Relaxed structures: Ti2In

In Ti2In, every In atom was replaced by Mg, Ga or Pb. Each began in the structure of Ti2In, and the atoms and the lattice relaxed within its symmetry.

Ti2In (Cmcm), relaxed in optB88-vdW (VASP):
{"group": "Cmcm", "cell": {"a": 3.123, "b": 14.581, "c": 4.854}, "sites": [["In", "4c", 0, 0.3989, 0.75], ["Ti", "4c", 0, 0.0752, 0.75], ["Ti", "4c", 0, 0.2676, 0.25]]}

Ti2In (Cmcm), relaxed in HISS+SOC (our DFT code):
{"group": "Cmcm", "cell": {"a": 3.081, "b": 14.496, "c": 4.852}, "sites": [["In", "4c", 0, 0.4001, 0.75], ["Ti", "4c", 0, 0.077, 0.75], ["Ti", "4c", 0, 0.2664, 0.25]]}

Ti2Mg (Cmcm), relaxed in r2SCAN (our DFT code):
{"group": "Cmcm", "cell": {"a": 2.961, "b": 15.18, "c": 4.917}, "sites": [["Mg", "4c", 0, 0.3909, 0.75], ["Ti", "4c", 0, 0.0646, 0.75], ["Ti", "4c", 0, 0.2773, 0.25]]}

Ti2Mg (Cmcm), relaxed in PBEsol (our DFT code):
{"group": "Cmcm", "cell": {"a": 2.907, "b": 15.054, "c": 4.903}, "sites": [["Mg", "4c", 0, 0.3919, 0.75], ["Ti", "4c", 0, 0.0652, 0.75], ["Ti", "4c", 0, 0.2771, 0.25]]}

Ti2Mg (Cmcm), relaxed in r2SCAN+SOC (our DFT code):
{"group": "Cmcm", "cell": {"a": 2.961, "b": 15.179, "c": 4.916}, "sites": [["Mg", "4c", 0, 0.3909, 0.75], ["Ti", "4c", 0, 0.0645, 0.75], ["Ti", "4c", 0, 0.2773, 0.25]]}

Ti2Mg (Cmcm), relaxed in HISS+SOC (our DFT code):
{"group": "Cmcm", "cell": {"a": 2.982, "b": 15.005, "c": 4.875}, "sites": [["Mg", "4c", 0, 0.3905, 0.75], ["Ti", "4c", 0, 0.0662, 0.75], ["Ti", "4c", 0, 0.2774, 0.25]]}

Ti2Ga (Cmcm), relaxed in r2SCAN+SOC (our DFT code):
{"group": "Cmcm", "cell": {"a": 3.031, "b": 13.962, "c": 4.563}, "sites": [["Ga", "4c", 0, 0.396, 0.75], ["Ti", "4c", 0, 0.0698, 0.75], ["Ti", "4c", 0, 0.2644, 0.25]]}

Ti2Ga (Cmcm), relaxed in HISS+SOC (our DFT code):
{"group": "Cmcm", "cell": {"a": 2.993, "b": 13.901, "c": 4.576}, "sites": [["Ga", "4c", 0, 0.3966, 0.75], ["Ti", "4c", 0, 0.0709, 0.75], ["Ti", "4c", 0, 0.2641, 0.25]]}

Ti2Pb (Cmcm), relaxed in optB88-vdW (VASP):
{"group": "Cmcm", "cell": {"a": 3.614, "b": 13.939, "c": 4.565}, "sites": [["Pb", "4c", 0, 0.4007, 0.75], ["Ti", "4c", 0, 0.0782, 0.75], ["Ti", "4c", 0, 0.2623, 0.25]]}

Ti2Pb (Cmcm), relaxed in MS-PBEl (VASP):
{"group": "Cmcm", "cell": {"a": 3.68, "b": 13.872, "c": 4.495}, "sites": [["Pb", "4c", 0, 0.4015, 0.75], ["Ti", "4c", 0, 0.0775, 0.75], ["Ti", "4c", 0, 0.2595, 0.25]]}

Ti2Pb (Cmcm), relaxed in r2SCAN+SOC (our DFT code):
{"group": "Cmcm", "cell": {"a": 3.642, "b": 13.876, "c": 4.501}, "sites": [["Pb", "4c", 0, 0.4006, 0.75], ["Ti", "4c", 0, 0.0772, 0.75], ["Ti", "4c", 0, 0.2607, 0.25]]}

Ti2Pb (Cmcm), relaxed in HSE06 (our DFT code) (doubtful: it relaxed to a cell whose proportions differ from the given one's by over 8%):
{"group": "Cmcm", "cell": {"a": 3.852, "b": 13.495, "c": 4.36}, "sites": [["Pb", "4c", 0, 0.4042, 0.75], ["Ti", "4c", 0, 0.0819, 0.75], ["Ti", "4c", 0, 0.2545, 0.25]]}

Ti2Mg (Cmcm), held on the lattice of Ti2In, relaxed in r2SCAN (our DFT code):
{"group": "Cmcm", "cell": {"a": 3.133, "b": 14.551, "c": 4.84}, "sites": [["Mg", "4c", 0, 0.3988, 0.75], ["Ti", "4c", 0, 0.073, 0.75], ["Ti", "4c", 0, 0.27, 0.25]]}

Ti2Mg (Cmcm), held on the lattice of Ti2In, relaxed in PBEsol (our DFT code):
{"group": "Cmcm", "cell": {"a": 3.102, "b": 14.438, "c": 4.798}, "sites": [["Mg", "4c", 0, 0.3995, 0.75], ["Ti", "4c", 0, 0.0731, 0.75], ["Ti", "4c", 0, 0.2698, 0.25]]}

Ti2Mg (Cmcm), held on the lattice of Ti2In, relaxed in r2SCAN+SOC (our DFT code):
{"group": "Cmcm", "cell": {"a": 3.133, "b": 14.544, "c": 4.839}, "sites": [["Mg", "4c", 0, 0.3986, 0.75], ["Ti", "4c", 0, 0.0727, 0.75], ["Ti", "4c", 0, 0.2703, 0.25]]}

Ti2Mg (Cmcm), held on the lattice of Ti2In, relaxed in HISS+SOC (our DFT code):
{"group": "Cmcm", "cell": {"a": 3.082, "b": 14.493, "c": 4.851}, "sites": [["Mg", "4c", 0, 0.3956, 0.75], ["Ti", "4c", 0, 0.0709, 0.75], ["Ti", "4c", 0, 0.2727, 0.25]]}
